Relaxed structures: Mn6Rh5Pd

Films of Mn6Rh5Pd with (010) faces were cut to different thicknesses. Each has the bulk's composition, and bare surfaces. Indices refer to the conventional cell of the ordered crystal (Cmmm). On the cubic axes of the simpler crystal in which Rh and Pd aren't told apart, (010) is of the type {110}. The in-plane lattice was held at the bulk's, and all atoms relaxed.

Mn6Rh5Pd (Cmmm), spin-polarized, relaxed in r2SCAN:
{"group": "Cmmm", "cell": {"a": 4.301, "b": 12.902, "c": 6.078}, "sites": [["Mn", "4k", 0, 0, 0.2456], ["Mn", "8n", 0, 0.3318, 0.2479], ["Pd", "2c", 0, 0.5, 0.5], ["Rh", "2b", 0, 0.5, 0], ["Rh", "4i", 0, 0.1659, 0], ["Rh", "4j", 0, 0.1659, 0.5]]}

The (010) surface of Mn6Rh5Pd (Cmmm), 6.4 Å film, spin-polarized, relaxed in PBEsol:
12
Lattice="6.0069 0 0 0 4.2475 0 0 0 17.2828" pbc="T T F"
Mn 1.495 0 6.445
Mn 4.512 0 6.445
Rh 0 2.124 6.667
Rh 3.003 2.124 6.654
Rh 0 0 8.641
Pd 3.003 0 8.641
Mn 1.49 2.124 8.641
Mn 4.517 2.124 8.641
Rh 0 2.124 10.616
Rh 3.003 2.124 10.629
Mn 1.495 0 10.838
Mn 4.512 0 10.838

The (010) surface of Mn6Rh5Pd (Cmmm), 6.4 Å film, spin-polarized, relaxed in r2SCAN:
12
Lattice="6.0779 0 0 0 4.3011 0 0 0 17.2828" pbc="T T F"
Mn 1.51 0 6.433
Mn 4.567 0 6.433
Rh 0 2.151 6.597
Rh 3.039 2.151 6.609
Rh 0 0 8.641
Pd 3.039 0 8.641
Mn 1.497 2.151 8.641
Mn 4.581 2.151 8.641
Rh 0 2.151 10.686
Rh 3.039 2.151 10.674
Mn 1.51 0 10.85
Mn 4.567 0 10.85

The (010) surface of Mn6Rh5Pd (Cmmm), 12.7 Å film, spin-polarized, relaxed in PBEsol:
24
Lattice="6.0069 0 0 0 4.2475 0 0 0 23.6497" pbc="T T F"
Mn 1.497 0 6.453
Mn 4.51 0 6.453
Rh 0 2.124 6.663
Rh 3.003 2.124 6.672
Mn 1.482 2.124 8.649
Mn 4.525 2.124 8.649
Rh 0 0 8.652
Pd 3.003 0 8.657
Mn 1.49 0 10.782
Mn 4.517 0 10.782
Rh 0 2.124 10.756
Rh 3.003 2.124 10.764
Rh 0 0 12.894
Rh 3.003 0 12.886
Mn 1.49 2.124 12.867
Mn 4.517 2.124 12.867
Mn 1.482 0 15.001
Mn 4.525 0 15.001
Rh 0 2.124 14.997
Pd 3.003 2.124 14.993
Rh 0 0 16.986
Rh 3.003 0 16.978
Mn 1.497 2.124 17.196
Mn 4.51 2.124 17.196

The (010) surface of Mn6Rh5Pd (Cmmm), 12.7 Å film, spin-polarized, relaxed in r2SCAN:
24
Lattice="6.0779 0 0 0 4.3011 0 0 0 23.6497" pbc="T T F"
Mn 1.519 0 6.396
Mn 4.559 0 6.396
Rh 0 2.151 6.525
Rh 3.039 2.151 6.551
Rh 0 0 8.593
Pd 3.039 0 8.6
Mn 1.493 2.151 8.595
Mn 4.585 2.151 8.595
Rh 0 2.151 10.737
Rh 3.039 2.151 10.736
Mn 1.506 0 10.773
Mn 4.572 0 10.773
Rh 0 0 12.913
Rh 3.039 0 12.914
Mn 1.506 2.151 12.877
Mn 4.572 2.151 12.877
Mn 1.493 0 15.055
Mn 4.585 0 15.055
Rh 0 2.151 15.057
Pd 3.039 2.151 15.05
Rh 0 0 17.125
Rh 3.039 0 17.099
Mn 1.519 2.151 17.253
Mn 4.559 2.151 17.253

The (010) surface of Mn6Rh5Pd (Cmmm), 19.1 Å film, spin-polarized, relaxed in PBEsol:
36
Lattice="6.0069 0 0 0 4.2475 0 0 0 30.0166" pbc="T T F"
Mn 1.495 0 6.457
Mn 4.512 0 6.457
Rh 0 2.124 6.666
Rh 3.003 2.124 6.672
Mn 1.482 2.124 8.649
Mn 4.525 2.124 8.649
Rh 0 0 8.656
Pd 3.003 0 8.658
Mn 1.489 0 10.783
Mn 4.518 0 10.783
Rh 0 2.124 10.753
Rh 3.003 2.124 10.757
Rh 0 0 12.896
Rh 3.003 0 12.89
Mn 1.492 2.124 12.865
Mn 4.515 2.124 12.865
Mn 1.48 0 15.008
Mn 4.527 0 15.008
Rh 0 2.124 15.008
Pd 3.003 2.124 15.008
Rh 0 0 17.12
Rh 3.003 0 17.126
Mn 1.492 2.124 17.152
Mn 4.515 2.124 17.152
Mn 1.489 0 19.234
Mn 4.518 0 19.234
Rh 0 2.124 19.264
Rh 3.003 2.124 19.259
Rh 0 0 21.36
Pd 3.003 0 21.358
Mn 1.482 2.124 21.367
Mn 4.525 2.124 21.367
Rh 3.003 2.124 23.344
Rh 0 2.124 23.351
Mn 1.495 0 23.56
Mn 4.512 0 23.56

The (010) surface of Mn6Rh5Pd (Cmmm), 19.1 Å film, spin-polarized, relaxed in r2SCAN:
36
Lattice="6.0779 0 0 0 4.3011 0 0 0 30.0166" pbc="T T F"
Mn 1.515 0 6.351
Mn 4.563 0 6.351
Rh 0 2.151 6.478
Rh 3.039 2.151 6.503
Rh 0 0 8.547
Pd 3.039 0 8.555
Mn 1.491 2.151 8.551
Mn 4.587 2.151 8.551
Mn 1.503 0 10.728
Mn 4.575 0 10.728
Rh 0 2.151 10.695
Rh 3.039 2.151 10.696
Mn 1.506 2.151 12.835
Mn 4.572 2.151 12.835
Rh 0 0 12.868
Rh 3.039 0 12.87
Mn 1.492 0 15.008
Mn 4.586 0 15.008
Rh 0 2.151 15.008
Pd 3.039 2.151 15.008
Rh 0 0 17.148
Rh 3.039 0 17.147
Mn 1.506 2.151 17.181
Mn 4.572 2.151 17.181
Mn 1.503 0 19.288
Mn 4.575 0 19.288
Rh 0 2.151 19.322
Rh 3.039 2.151 19.32
Rh 0 0 21.469
Pd 3.039 0 21.461
Mn 1.491 2.151 21.466
Mn 4.587 2.151 21.466
Rh 0 2.151 23.538
Rh 3.039 2.151 23.514
Mn 1.515 0 23.666
Mn 4.563 0 23.666
